TiSn2S3Se3 (P3m1)

The starting structure is that of SnS2 (P-3m1), with 1/2 of the S replaced by Se and 1/3 of the Sn replaced by Ti in one ordered arrangement.

We optimised the atoms and lattice with plane-wave PBE+D3(BJ) in VASP, keeping the symmetry. We then ran the hybrid HSE06 (our DFT code) and r2SCAN (our DFT code) on the result. For comparison we relaxed it with the machine-learned potential PET-OMat-S+D3(BJ).

Computing times, on virtual CPUs of a shared Intel Xeon (Granite Rapids) server
Method | k-points | One run
PBE+D3(BJ) (VASP) | 8×8×2 | not given
r2SCAN (our DFT code) | 8×8×2 | 46 s on 1 CPU
HSE06 (our DFT code) | 4×4×1 | 3.1 min on 1 CPU
PET-OMat-S+D3(BJ) | n/a | under 1 s on 1 CPU
One run is the wall time to compute the 9-atom cell from scratch, at fixed geometry with those k-points, plus any analysis of its bands, orbitals and charges, which differs between methods.

The formation energy's elemental references include the S8 molecule.

The crystal is trigonal (P3m1). Its primitive cell in fractional coordinates:
a, b, c = 3.66, 3.66, 17.571 Å; α, β, γ = 90°, 90°, 120°
S 0.3333 0.6667 0.0852
S 0.3333 0.6667 0.4281
S 0.6667 0.3333 0.5863
Ti 0 0 0.6563
Se 0.6667 0.3333 0.2498
Se 0.3333 0.6667 0.7441
Se 0.6667 0.3333 0.9066
Sn 0 0 0.0003
Sn 0 0 0.3433

Ti has 3 S at 2.45 and 3 Se at 2.62 Å; Sn has 3 S at 2.58 to 2.59 and 3 Se at 2.68 Å.

At 0 K, PET-OMat-S+D3(BJ) finds it unstable, with imaginary vibration in a supercell of 36 atoms (down to 57i cm⁻¹).

Property | Method and value
Band gap (eV) | PBE+D3(BJ) gives 0.20, HSE06 gives 0.92, r2SCAN gives 0.46
Formation energy (eV/atom) | PBE+D3(BJ) gives −0.678, PET-OMat-S+D3(BJ) gives −0.687
Volume per atom (Å³) | PBE+D3(BJ) gives 22.65, PET-OMat-S+D3(BJ) gives 22.75
Bulk modulus (GPa) | PET-OMat-S+D3(BJ) gives 40
Harmonic-mean electron mass (m_e) | r2SCAN gives 0.807
Harmonic-mean hole mass (m_e) | r2SCAN gives 0.24